Relaxed structures: PbCdTe2

The amount of Bi in PbCdTe2 was varied, by putting it in place of one Cd atom in cells of 28 and 16 atoms. In each cell the atoms and the lattice relaxed.

Bi substituting for Cd in PbCdTe2 (R-3m), 14.3% Bi, relaxed in PBE (VASP):
{"group": "R-3", "cell": {"a": 11.931, "c": 22.077}, "sites": [["Bi", "3a", 0, 0, 0], ["Cd", "18f", 0.0416, 0.233, 0.6662], ["Pb", "3b", 0, 0, 0.5], ["Pb", "18f", 0.0543, 0.2383, 0.1658], ["Te", "6c", 0, 0, 0.2563], ["Te", "18f", 0.0452, 0.2376, 0.41], ["Te", "18f", 0.0494, 0.243, 0.9223]]}

Bi substituting for Cd in PbCdTe2 (R-3m), 25% Bi, relaxed in PBE (VASP):
{"group": "R-3m", "cell": {"a": 9.029, "c": 22.231}, "sites": [["Bi", "3a", 0, 0, 0], ["Cd", "9e", 0, 0.5, 0], ["Pb", "3b", 0, 0, 0.5], ["Pb", "9d", 0, 0.5, 0.5], ["Te", "6c", 0, 0, 0.2571], ["Te", "18h", 0.0053, 0.5027, 0.2549]]}
